Relaxed structures: SrSe

Biaxial strain was applied to SrSe in the (001) plane. Positive strain is tensile. The atoms and the rest of the lattice relaxed, so that the only stress is the imposed one.

SrSe (Fm-3m), relaxed in mBEEF (VASP):
{"group": "Fm-3m", "cell": {"a": 6.311}, "sites": [["Se", "4b", 0, 0, 0.5], ["Sr", "4a", 0, 0, 0]]}

SrSe (Fm-3m), -1.2% biaxial strain in the (001) plane, relaxed in r2SCAN (VASP):
{"group": "I4/mmm", "cell": {"a": 4.386, "c": 6.3}, "sites": [["Se", "2b", 0, 0, 0.5], ["Sr", "2a", 0, 0, 0]]}

SrSe (Fm-3m), -1.2% biaxial strain in the (001) plane, relaxed in AM05 (ABINIT):
{"group": "I4/mmm", "cell": {"a": 4.349, "c": 6.248}, "sites": [["Se", "2b", 0, 0, 0.5], ["Sr", "2a", 0, 0, 0]]}

SrSe (Fm-3m), -1.2% biaxial strain in the (001) plane, relaxed in mBEEF (VASP):
{"group": "I4/mmm", "cell": {"a": 4.409, "c": 6.339}, "sites": [["Se", "2b", 0, 0, 0.5], ["Sr", "2a", 0, 0, 0]]}

SrSe (Fm-3m), -1.2% biaxial strain in the (001) plane, relaxed in r2SCAN+D3(BJ) (GPAW):
{"group": "I4/mmm", "cell": {"a": 4.357, "c": 6.256}, "sites": [["Se", "2b", 0, 0, 0.5], ["Sr", "2a", 0, 0, 0]]}

SrSe (Fm-3m), -2.4% biaxial strain in the (001) plane, relaxed in r2SCAN (VASP):
{"group": "I4/mmm", "cell": {"a": 4.332, "c": 6.323}, "sites": [["Se", "2b", 0, 0, 0.5], ["Sr", "2a", 0, 0, 0]]}

SrSe (Fm-3m), -2.4% biaxial strain in the (001) plane, relaxed in AM05 (ABINIT):
{"group": "I4/mmm", "cell": {"a": 4.296, "c": 6.271}, "sites": [["Se", "2b", 0, 0, 0.5], ["Sr", "2a", 0, 0, 0]]}

SrSe (Fm-3m), -2.4% biaxial strain in the (001) plane, relaxed in mBEEF (VASP):
{"group": "I4/mmm", "cell": {"a": 4.356, "c": 6.367}, "sites": [["Se", "2b", 0, 0, 0.5], ["Sr", "2a", 0, 0, 0]]}

SrSe (Fm-3m), -2.4% biaxial strain in the (001) plane, relaxed in r2SCAN+D3(BJ) (GPAW):
{"group": "I4/mmm", "cell": {"a": 4.304, "c": 6.277}, "sites": [["Se", "2b", 0, 0, 0.5], ["Sr", "2a", 0, 0, 0]]}

SrSe (Fm-3m), -3.6% biaxial strain in the (001) plane, relaxed in r2SCAN (VASP):
{"group": "I4/mmm", "cell": {"a": 4.279, "c": 6.346}, "sites": [["Se", "2b", 0, 0, 0.5], ["Sr", "2a", 0, 0, 0]]}

SrSe (Fm-3m), -3.6% biaxial strain in the (001) plane, relaxed in AM05 (ABINIT):
{"group": "I4/mmm", "cell": {"a": 4.243, "c": 6.294}, "sites": [["Se", "2b", 0, 0, 0.5], ["Sr", "2a", 0, 0, 0]]}

SrSe (Fm-3m), -3.6% biaxial strain in the (001) plane, relaxed in mBEEF (VASP):
{"group": "I4/mmm", "cell": {"a": 4.302, "c": 6.396}, "sites": [["Se", "2b", 0, 0, 0.5], ["Sr", "2a", 0, 0, 0]]}

SrSe (Fm-3m), -3.6% biaxial strain in the (001) plane, relaxed in r2SCAN+D3(BJ) (GPAW):
{"group": "I4/mmm", "cell": {"a": 4.251, "c": 6.297}, "sites": [["Se", "2b", 0, 0, 0.5], ["Sr", "2a", 0, 0, 0]]}

SrSe (Fm-3m), -3.6% biaxial strain in the (001) plane, other dimensions held, relaxed in r2SCAN (VASP):
{"group": "I4/mmm", "cell": {"a": 4.279, "c": 6.278}, "sites": [["Se", "2b", 0, 0, 0.5], ["Sr", "2a", 0, 0, 0]]}

SrSe (Fm-3m), -3.6% biaxial strain in the (001) plane, other dimensions held, relaxed in AM05 (ABINIT):
{"group": "I4/mmm", "cell": {"a": 4.243, "c": 6.225}, "sites": [["Se", "2b", 0, 0, 0.5], ["Sr", "2a", 0, 0, 0]]}

SrSe (Fm-3m), -3.6% biaxial strain in the (001) plane, other dimensions held, relaxed in mBEEF (VASP):
{"group": "I4/mmm", "cell": {"a": 4.302, "c": 6.311}, "sites": [["Se", "2b", 0, 0, 0.5], ["Sr", "2a", 0, 0, 0]]}

SrSe (Fm-3m), -3.6% biaxial strain in the (001) plane, other dimensions held, relaxed in r2SCAN+D3(BJ) (GPAW):
{"group": "I4/mmm", "cell": {"a": 4.251, "c": 6.236}, "sites": [["Se", "2b", 0, 0, 0.5], ["Sr", "2a", 0, 0, 0]]}
